Relaxed structures: SnPt2SSe5

One point defect at a time was put into SnPt2SSe5: S vacancy; Se vacancy (site 2 of 5); Se-on-Pt antisite (next to 6 Se). The perfect cell has 36 atoms. Its lattice was held, and the atoms relaxed.

SnPt2SSe5 (P3m1), relaxed in r2SCAN+rVV10:
{"group": "P3m1", "cell": {"a": 3.723, "c": 16.821}, "sites": [["Pt", "1a", 0, 0, 0.6726], ["Pt", "1a", 0, 0, 0.9869], ["S", "1b", "1/3", "2/3", 0.6031], ["Se", "1b", "1/3", "2/3", 0.2423], ["Se", "1b", "1/3", "2/3", 0.9099], ["Se", "1c", "2/3", "1/3", 0.0647], ["Se", "1c", "2/3", "1/3", 0.4338], ["Se", "1c", "2/3", "1/3", 0.7483], ["Sn", "1a", 0, 0, 0.3384]]}

A neutral S vacancy in SnPt2SSe5 (P3m1), 36-atom cell, relaxed in r2SCAN+D3(BJ):
{"group": "P3m1", "cell": {"a": 7.447, "c": 16.749}, "sites": [["Pt", "1b", "1/3", "2/3", 0.6732], ["Pt", "1b", "1/3", "2/3", 0.982], ["Pt", "3d", 0.3333, 0.1667, 0.9837], ["Pt", "3d", 0.3442, 0.1721, 0.6767], ["S", "3d", 0.5024, 0.0049, 0.6052], ["Se", "1a", 0, 0, 0.2427], ["Se", "1a", 0, 0, 0.9063], ["Se", "1c", "2/3", "1/3", 0.0624], ["Se", "1c", "2/3", "1/3", 0.4349], ["Se", "1c", "2/3", "1/3", 0.7606], ["Se", "3d", 0.0021, 0.501, 0.2438], ["Se", "3d", 0.1643, 0.3286, 0.7467], ["Se", "3d", 0.1648, 0.3295, 0.4361], ["Se", "3d", 0.1674, 0.3348, 0.0611], ["Se", "3d", 0.5015, 0.003, 0.9058], ["Sn", "1b", "1/3", "2/3", 0.3421], ["Sn", "3d", 0.3333, 0.1666, 0.3394]]}

A neutral S vacancy in SnPt2SSe5 (P3m1), 36-atom cell, relaxed in rVV10:
{"group": "P3m1", "cell": {"a": 7.645, "c": 16.314}, "sites": [["Pt", "1b", "1/3", "2/3", 0.6697], ["Pt", "1b", "1/3", "2/3", 0.9854], ["Pt", "3d", 0.3332, 0.1666, 0.9873], ["Pt", "3d", 0.3437, 0.1719, 0.673], ["S", "3d", 0.5027, 0.0055, 0.5995], ["Se", "1a", 0, 0, 0.2359], ["Se", "1a", 0, 0, 0.9063], ["Se", "1c", "2/3", "1/3", 0.0694], ["Se", "1c", "2/3", "1/3", 0.4382], ["Se", "1c", "2/3", "1/3", 0.7616], ["Se", "3d", 0.0043, 0.5021, 0.2384], ["Se", "3d", 0.1621, 0.3242, 0.4408], ["Se", "3d", 0.1637, 0.3275, 0.7458], ["Se", "3d", 0.1673, 0.3345, 0.0675], ["Se", "3d", 0.5018, 0.0036, 0.9059], ["Sn", "1b", "1/3", "2/3", 0.3447], ["Sn", "3d", 0.3334, 0.1667, 0.3381]]}

A neutral S vacancy in SnPt2SSe5 (P3m1), 36-atom cell, relaxed in r2SCAN+rVV10:
{"group": "P3m1", "cell": {"a": 7.447, "c": 16.821}, "sites": [["Pt", "1b", "1/3", "2/3", 0.6733], ["Pt", "1b", "1/3", "2/3", 0.9819], ["Pt", "3d", 0.3333, 0.1667, 0.9835], ["Pt", "3d", 0.344, 0.172, 0.6768], ["S", "3d", 0.5023, 0.0047, 0.6054], ["Se", "1a", 0, 0, 0.2431], ["Se", "1a", 0, 0, 0.9063], ["Se", "1c", "2/3", "1/3", 0.062], ["Se", "1c", "2/3", "1/3", 0.4349], ["Se", "1c", "2/3", "1/3", 0.76], ["Se", "3d", 0.0019, 0.501, 0.2442], ["Se", "3d", 0.1643, 0.3287, 0.7468], ["Se", "3d", 0.1647, 0.3294, 0.436], ["Se", "3d", 0.1674, 0.3348, 0.0607], ["Se", "3d", 0.5015, 0.0029, 0.9058], ["Sn", "1b", "1/3", "2/3", 0.3422], ["Sn", "3d", 0.3333, 0.1666, 0.3396]]}

A neutral Se vacancy (site 2 of 5) in SnPt2SSe5 (P3m1), 36-atom cell, relaxed in r2SCAN+D3(BJ):
{"group": "P3m1", "cell": {"a": 7.447, "c": 16.749}, "sites": [["Pt", "1b", "1/3", "2/3", 0.6759], ["Pt", "1b", "1/3", "2/3", 0.9879], ["Pt", "3d", 0.3333, 0.1666, 0.6742], ["Pt", "3d", 0.336, 0.168, 0.99], ["S", "1a", 0, 0, 0.6046], ["S", "3d", 0.0021, 0.5011, 0.6053], ["Se", "1a", 0, 0, 0.2395], ["Se", "1c", "2/3", "1/3", 0.0666], ["Se", "1c", "2/3", "1/3", 0.4314], ["Se", "1c", "2/3", "1/3", 0.75], ["Se", "3d", 0.1645, 0.329, 0.0637], ["Se", "3d", 0.1653, 0.3306, 0.7513], ["Se", "3d", 0.1671, 0.3341, 0.431], ["Se", "3d", 0.5004, 0.0007, 0.9106], ["Se", "3d", 0.5008, 0.0016, 0.2386], ["Sn", "1b", "1/3", "2/3", 0.3349], ["Sn", "3d", 0.3333, 0.1666, 0.3357]]}

A neutral Se vacancy (site 2 of 5) in SnPt2SSe5 (P3m1), 36-atom cell, relaxed in rVV10:
{"group": "P3m1", "cell": {"a": 7.645, "c": 16.314}, "sites": [["Pt", "1b", "1/3", "2/3", 0.6744], ["Pt", "1b", "1/3", "2/3", 0.9884], ["Pt", "3d", 0.3333, 0.1667, 0.6731], ["Pt", "3d", 0.3374, 0.1687, 0.9919], ["S", "1a", 0, 0, 0.6009], ["S", "3d", 0.0017, 0.5009, 0.6016], ["Se", "1a", 0, 0, 0.2335], ["Se", "1c", "2/3", "1/3", 0.0756], ["Se", "1c", "2/3", "1/3", 0.4356], ["Se", "1c", "2/3", "1/3", 0.7518], ["Se", "3d", 0.1644, 0.3288, 0.0671], ["Se", "3d", 0.1656, 0.3312, 0.7532], ["Se", "3d", 0.1667, 0.3334, 0.4355], ["Se", "3d", 0.5013, 0.0027, 0.2324], ["Se", "3d", 0.5014, 0.0028, 0.9093], ["Sn", "1b", "1/3", "2/3", 0.3352], ["Sn", "3d", 0.3336, 0.1668, 0.335]]}

A neutral Se vacancy (site 2 of 5) in SnPt2SSe5 (P3m1), 36-atom cell, relaxed in r2SCAN+rVV10:
{"group": "P3m1", "cell": {"a": 7.447, "c": 16.821}, "sites": [["Pt", "1b", "1/3", "2/3", 0.6758], ["Pt", "1b", "1/3", "2/3", 0.9882], ["Pt", "3d", 0.3333, 0.1667, 0.6741], ["Pt", "3d", 0.3358, 0.1679, 0.9902], ["S", "1a", 0, 0, 0.6046], ["S", "3d", 0.0021, 0.5011, 0.6054], ["Se", "1a", 0, 0, 0.2396], ["Se", "1c", "2/3", "1/3", 0.0664], ["Se", "1c", "2/3", "1/3", 0.4311], ["Se", "1c", "2/3", "1/3", 0.7497], ["Se", "3d", 0.1645, 0.3291, 0.0639], ["Se", "3d", 0.1653, 0.3306, 0.751], ["Se", "3d", 0.1671, 0.3341, 0.4308], ["Se", "3d", 0.5003, 0.0005, 0.911], ["Se", "3d", 0.5008, 0.0017, 0.2388], ["Sn", "1b", "1/3", "2/3", 0.3348], ["Sn", "3d", 0.3333, 0.1666, 0.3356]]}

A neutral Se-on-Pt antisite (next to 6 Se) in SnPt2SSe5 (P3m1), 36-atom cell, relaxed in r2SCAN+D3(BJ):
{"group": "P3m1", "cell": {"a": 7.447, "c": 16.749}, "sites": [["Pt", "1a", 0, 0, 0.6713], ["Pt", "3d", 0.5001, 0.0001, 0.9861], ["Pt", "3d", 0.5003, 0.0006, 0.6708], ["S", "1c", "2/3", "1/3", 0.6011], ["S", "3d", 0.1667, 0.3334, 0.6018], ["Se", "1a", 0, 0, 0.988], ["Se", "1b", "1/3", "2/3", 0.0643], ["Se", "1b", "1/3", "2/3", 0.436], ["Se", "1b", "1/3", "2/3", 0.7469], ["Se", "1c", "2/3", "1/3", 0.2448], ["Se", "1c", "2/3", "1/3", 0.9085], ["Se", "3d", 0.167, 0.3341, 0.244], ["Se", "3d", 0.174, 0.3479, 0.9035], ["Se", "3d", 0.3324, 0.1662, 0.436], ["Se", "3d", 0.3338, 0.1669, 0.747], ["Se", "3d", 0.3517, 0.1758, 0.07], ["Sn", "1a", 0, 0, 0.3399], ["Sn", "3d", 0.5001, 0.0002, 0.3407]]}

A neutral Se-on-Pt antisite (next to 6 Se) in SnPt2SSe5 (P3m1), 36-atom cell, relaxed in rVV10:
{"group": "P3m1", "cell": {"a": 7.645, "c": 16.314}, "sites": [["Pt", "1a", 0, 0, 0.6709], ["Pt", "3d", 0.5, 0.0001, 0.9876], ["Pt", "3d", 0.5005, 0.001, 0.6702], ["S", "1c", "2/3", "1/3", 0.5976], ["S", "3d", 0.1668, 0.3336, 0.5989], ["Se", "1a", 0, 0, 0.9893], ["Se", "1b", "1/3", "2/3", 0.0693], ["Se", "1b", "1/3", "2/3", 0.4398], ["Se", "1b", "1/3", "2/3", 0.7499], ["Se", "1c", "2/3", "1/3", 0.2381], ["Se", "1c", "2/3", "1/3", 0.9068], ["Se", "3d", 0.1674, 0.3349, 0.2377], ["Se", "3d", 0.1747, 0.3495, 0.9015], ["Se", "3d", 0.3324, 0.1662, 0.4397], ["Se", "3d", 0.3341, 0.167, 0.7495], ["Se", "3d", 0.3509, 0.1755, 0.0749], ["Sn", "1a", 0, 0, 0.3386], ["Sn", "3d", 0.5001, 0.0001, 0.3398]]}

A neutral Se-on-Pt antisite (next to 6 Se) in SnPt2SSe5 (P3m1), 36-atom cell, relaxed in r2SCAN+rVV10:
{"group": "P3m1", "cell": {"a": 7.447, "c": 16.821}, "sites": [["Pt", "1b", "1/3", "2/3", 0.6712], ["Pt", "3d", 0.3328, 0.1664, 0.6706], ["Pt", "3d", 0.3332, 0.1666, 0.9862], ["S", "1a", 0, 0, 0.601], ["S", "3d", 0.5, 0.0001, 0.6018], ["Se", "1a", 0, 0, 0.245], ["Se", "1a", 0, 0, 0.9088], ["Se", "1b", "1/3", "2/3", 0.988], ["Se", "1c", "2/3", "1/3", 0.0642], ["Se", "1c", "2/3", "1/3", 0.4358], ["Se", "1c", "2/3", "1/3", 0.7466], ["Se", "3d", 0.1574, 0.3148, 0.07], ["Se", "3d", 0.1664, 0.3328, 0.7466], ["Se", "3d", 0.1671, 0.3343, 0.4358], ["Se", "3d", 0.5004, 0.0007, 0.2443], ["Se", "3d", 0.5074, 0.0148, 0.9038], ["Sn", "1b", "1/3", "2/3", 0.3399], ["Sn", "3d", 0.3331, 0.1666, 0.3407]]}
